Relaxed structures: CdZn5SeTe5

One point defect at a time was put into CdZn5SeTe5: Se-on-Te antisite (site 3 of 5); F interstitial; Cu interstitial. The perfect cell has 36 atoms. Its lattice was held, and the atoms relaxed.

CdZn5SeTe5 (P3m1), relaxed in r2SCAN:
{"group": "P3m1", "cell": {"a": 4.316, "c": 21.302}, "sites": [["Cd", "1b", "1/3", "2/3", 0.66], ["Se", "1a", 0, 0, 0.6169], ["Te", "1a", 0, 0, 0.2929], ["Te", "1a", 0, 0, 0.9597], ["Te", "1b", "1/3", "2/3", 0.1263], ["Te", "1b", "1/3", "2/3", 0.4595], ["Te", "1b", "1/3", "2/3", 0.793], ["Zn", "1a", 0, 0, 0.1684], ["Zn", "1a", 0, 0, 0.5015], ["Zn", "1a", 0, 0, 0.8351], ["Zn", "1b", "1/3", "2/3", 0.0018], ["Zn", "1b", "1/3", "2/3", 0.335]]}

CdZn5SeTe5 (P3m1), relaxed in PBEsol:
{"group": "P3m1", "cell": {"a": 4.281, "c": 21.127}, "sites": [["Cd", "1b", "1/3", "2/3", 0.3398], ["Se", "1a", 0, 0, 0.3828], ["Te", "1a", 0, 0, 0.0404], ["Te", "1a", 0, 0, 0.7072], ["Te", "1b", "1/3", "2/3", 0.207], ["Te", "1b", "1/3", "2/3", 0.5405], ["Te", "1b", "1/3", "2/3", 0.8738], ["Zn", "1a", 0, 0, 0.165], ["Zn", "1a", 0, 0, 0.4985], ["Zn", "1a", 0, 0, 0.8317], ["Zn", "1b", "1/3", "2/3", 0.665], ["Zn", "1b", "1/3", "2/3", 0.9983]]}

CdZn5SeTe5 (P3m1), relaxed in r2SCAN+D3(BJ)-ATM:
{"group": "P3m1", "cell": {"a": 4.295, "c": 21.211}, "sites": [["Cd", "1b", "1/3", "2/3", 0.6601], ["Se", "1a", 0, 0, 0.6169], ["Te", "1a", 0, 0, 0.2928], ["Te", "1a", 0, 0, 0.9597], ["Te", "1b", "1/3", "2/3", 0.1262], ["Te", "1b", "1/3", "2/3", 0.4594], ["Te", "1b", "1/3", "2/3", 0.7931], ["Zn", "1a", 0, 0, 0.1684], ["Zn", "1a", 0, 0, 0.5014], ["Zn", "1a", 0, 0, 0.8352], ["Zn", "1b", "1/3", "2/3", 0.0018], ["Zn", "1b", "1/3", "2/3", 0.335]]}

A neutral Se-on-Te antisite (site 3 of 5) in CdZn5SeTe5 (P3m1), 36-atom cell, relaxed in r2SCAN:
{"group": "P31m", "cell": {"a": 7.475, "c": 21.302}, "sites": [["Cd", "1a", 0, 0, 0.3389], ["Cd", "2b", "1/3", "2/3", 0.343], ["Se", "1a", 0, 0, 0.5404], ["Se", "3c", 0, 0.6705, 0.3854], ["Te", "1a", 0, 0, 0.2062], ["Te", "1a", 0, 0, 0.8737], ["Te", "2b", "1/3", "2/3", 0.2089], ["Te", "2b", "1/3", "2/3", 0.5402], ["Te", "2b", "1/3", "2/3", 0.8722], ["Te", "3c", 0, 0.6657, 0.0404], ["Te", "3c", 0, 0.6697, 0.7051], ["Zn", "1a", 0, 0, 0.6581], ["Zn", "1a", 0, 0, 0.9986], ["Zn", "2b", "1/3", "2/3", 0.6644], ["Zn", "2b", "1/3", "2/3", 0.9971], ["Zn", "3c", 0, 0.6648, 0.1653], ["Zn", "3c", 0, 0.6685, 0.83], ["Zn", "3c", 0, 0.6828, 0.5013]]}

A neutral Se-on-Te antisite (site 3 of 5) in CdZn5SeTe5 (P3m1), 36-atom cell, relaxed in PBEsol:
{"group": "P31m", "cell": {"a": 7.415, "c": 21.127}, "sites": [["Cd", "1a", 0, 0, 0.6614], ["Cd", "2b", "1/3", "2/3", 0.6572], ["Se", "1a", 0, 0, 0.4596], ["Se", "3c", 0, 0.3296, 0.6149], ["Te", "1a", 0, 0, 0.1261], ["Te", "1a", 0, 0, 0.7938], ["Te", "2b", "1/3", "2/3", 0.1278], ["Te", "2b", "1/3", "2/3", 0.4599], ["Te", "2b", "1/3", "2/3", 0.791], ["Te", "3c", 0, 0.3302, 0.2949], ["Te", "3c", 0, 0.3345, 0.9596], ["Zn", "1a", 0, 0, 0.0011], ["Zn", "1a", 0, 0, 0.3419], ["Zn", "2b", "1/3", "2/3", 0.0029], ["Zn", "2b", "1/3", "2/3", 0.3355], ["Zn", "3c", 0, 0.3173, 0.4987], ["Zn", "3c", 0, 0.3314, 0.1699], ["Zn", "3c", 0, 0.3353, 0.8346]]}

A neutral Se-on-Te antisite (site 3 of 5) in CdZn5SeTe5 (P3m1), 36-atom cell, relaxed in r2SCAN+D3(BJ)-ATM:
{"group": "P31m", "cell": {"a": 7.439, "c": 21.211}, "sites": [["Cd", "1a", 0, 0, 0.3386], ["Cd", "2b", "1/3", "2/3", 0.343], ["Se", "1a", 0, 0, 0.5404], ["Se", "3c", 0, 0.6705, 0.3855], ["Te", "1a", 0, 0, 0.2061], ["Te", "1a", 0, 0, 0.8738], ["Te", "2b", "1/3", "2/3", 0.2089], ["Te", "2b", "1/3", "2/3", 0.5402], ["Te", "2b", "1/3", "2/3", 0.8722], ["Te", "3c", 0, 0.6656, 0.0403], ["Te", "3c", 0, 0.6699, 0.7051], ["Zn", "1a", 0, 0, 0.6581], ["Zn", "1a", 0, 0, 0.9987], ["Zn", "2b", "1/3", "2/3", 0.6644], ["Zn", "2b", "1/3", "2/3", 0.9971], ["Zn", "3c", 0, 0.6647, 0.1652], ["Zn", "3c", 0, 0.6686, 0.83], ["Zn", "3c", 0, 0.6829, 0.5014]]}

A neutral F interstitial in CdZn5SeTe5 (P3m1), 36-atom cell, relaxed in r2SCAN:
{"group": "P31m", "cell": {"a": 7.475, "c": 21.302}, "sites": [["Cd", "3c", 0, 0.7069, 0.3395], ["F", "1a", 0, 0, 0.3028], ["Se", "3c", 0, 0.3622, 0.3843], ["Te", "3c", 0, 0.3328, 0.0385], ["Te", "3c", 0, 0.3341, 0.7069], ["Te", "3c", 0, 0.6619, 0.2046], ["Te", "3c", 0, 0.6667, 0.8726], ["Te", "3c", 0, 0.6701, 0.5413], ["Zn", "3c", 0, 0.3296, 0.1638], ["Zn", "3c", 0, 0.3335, 0.8308], ["Zn", "3c", 0, 0.338, 0.4965], ["Zn", "3c", 0, 0.6665, 0.997], ["Zn", "3c", 0, 0.668, 0.6643]]}

A neutral F interstitial in CdZn5SeTe5 (P3m1), 36-atom cell, relaxed in PBEsol:
{"group": "P31m", "cell": {"a": 7.415, "c": 21.127}, "sites": [["Cd", "3c", 0, 0.2949, 0.6607], ["F", "1a", 0, 0, 0.7], ["Se", "3c", 0, 0.639, 0.6161], ["Te", "3c", 0, 0.3302, 0.4588], ["Te", "3c", 0, 0.3333, 0.1273], ["Te", "3c", 0, 0.3381, 0.795], ["Te", "3c", 0, 0.6659, 0.2931], ["Te", "3c", 0, 0.6672, 0.9611], ["Zn", "3c", 0, 0.3321, 0.3356], ["Zn", "3c", 0, 0.3336, 0.0028], ["Zn", "3c", 0, 0.6626, 0.5034], ["Zn", "3c", 0, 0.6665, 0.169], ["Zn", "3c", 0, 0.6704, 0.8359]]}

A neutral F interstitial in CdZn5SeTe5 (P3m1), 36-atom cell, relaxed in r2SCAN+D3(BJ)-ATM:
{"group": "P31m", "cell": {"a": 7.439, "c": 21.211}, "sites": [["Cd", "3c", 0, 0.7062, 0.3394], ["F", "1a", 0, 0, 0.3019], ["Se", "3c", 0, 0.3622, 0.3843], ["Te", "3c", 0, 0.3328, 0.0386], ["Te", "3c", 0, 0.3342, 0.7069], ["Te", "3c", 0, 0.6614, 0.2047], ["Te", "3c", 0, 0.6667, 0.8727], ["Te", "3c", 0, 0.6701, 0.5413], ["Zn", "3c", 0, 0.3291, 0.1639], ["Zn", "3c", 0, 0.3335, 0.8309], ["Zn", "3c", 0, 0.3378, 0.4965], ["Zn", "3c", 0, 0.6665, 0.997], ["Zn", "3c", 0, 0.668, 0.6644]]}

A neutral Cu interstitial in CdZn5SeTe5 (P3m1), 36-atom cell, spin-polarized, relaxed in r2SCAN:
{"group": "P31m", "cell": {"a": 7.475, "c": 21.302}, "sites": [["Cd", "3c", 0, 0.332, 0.3395], ["Cu", "1a", 0, 0, 0.2706], ["Se", "1a", 0, 0, 0.3886], ["Se", "2b", "1/3", "2/3", 0.381], ["Te", "1a", 0, 0, 0.0348], ["Te", "1a", 0, 0, 0.7046], ["Te", "2b", "1/3", "2/3", 0.0374], ["Te", "2b", "1/3", "2/3", 0.7064], ["Te", "3c", 0, 0.3329, 0.8711], ["Te", "3c", 0, 0.3352, 0.2038], ["Te", "3c", 0, 0.3379, 0.5405], ["Zn", "1a", 0, 0, 0.1556], ["Zn", "1a", 0, 0, 0.5064], ["Zn", "1a", 0, 0, 0.8286], ["Zn", "2b", "1/3", "2/3", 0.161], ["Zn", "2b", "1/3", "2/3", 0.4967], ["Zn", "2b", "1/3", "2/3", 0.83], ["Zn", "3c", 0, 0.3358, 0.6645], ["Zn", "3c", 0, 0.3362, 0.9949]]}

A neutral Cu interstitial in CdZn5SeTe5 (P3m1), 36-atom cell, spin-polarized, relaxed in PBEsol:
{"group": "P31m", "cell": {"a": 7.415, "c": 21.127}, "sites": [["Cd", "3c", 0, 0.6679, 0.6609], ["Cu", "1a", 0, 0, 0.7296], ["Se", "1a", 0, 0, 0.6121], ["Se", "2b", "1/3", "2/3", 0.6196], ["Te", "1a", 0, 0, 0.2956], ["Te", "1a", 0, 0, 0.9658], ["Te", "2b", "1/3", "2/3", 0.2937], ["Te", "2b", "1/3", "2/3", 0.9615], ["Te", "3c", 0, 0.6616, 0.4597], ["Te", "3c", 0, 0.6662, 0.7959], ["Te", "3c", 0, 0.6669, 0.1288], ["Zn", "1a", 0, 0, 0.1713], ["Zn", "1a", 0, 0, 0.4932], ["Zn", "1a", 0, 0, 0.8453], ["Zn", "2b", "1/3", "2/3", 0.17], ["Zn", "2b", "1/3", "2/3", 0.5037], ["Zn", "2b", "1/3", "2/3", 0.8381], ["Zn", "3c", 0, 0.6629, 0.0048], ["Zn", "3c", 0, 0.6642, 0.3355]]}

A neutral Cu interstitial in CdZn5SeTe5 (P3m1), 36-atom cell, spin-polarized, relaxed in r2SCAN+D3(BJ)-ATM:
{"group": "P31m", "cell": {"a": 7.439, "c": 21.211}, "sites": [["Cd", "3c", 0, 0.3314, 0.3394], ["Cu", "1a", 0, 0, 0.2707], ["Se", "1a", 0, 0, 0.3892], ["Se", "2b", "1/3", "2/3", 0.3808], ["Te", "1a", 0, 0, 0.0347], ["Te", "1a", 0, 0, 0.7045], ["Te", "2b", "1/3", "2/3", 0.0375], ["Te", "2b", "1/3", "2/3", 0.7065], ["Te", "3c", 0, 0.3329, 0.8711], ["Te", "3c", 0, 0.3353, 0.2038], ["Te", "3c", 0, 0.3383, 0.5406], ["Zn", "1a", 0, 0, 0.1554], ["Zn", "1a", 0, 0, 0.5069], ["Zn", "1a", 0, 0, 0.8285], ["Zn", "2b", "1/3", "2/3", 0.161], ["Zn", "2b", "1/3", "2/3", 0.4965], ["Zn", "2b", "1/3", "2/3", 0.83], ["Zn", "3c", 0, 0.3359, 0.6645], ["Zn", "3c", 0, 0.3362, 0.9949]]}
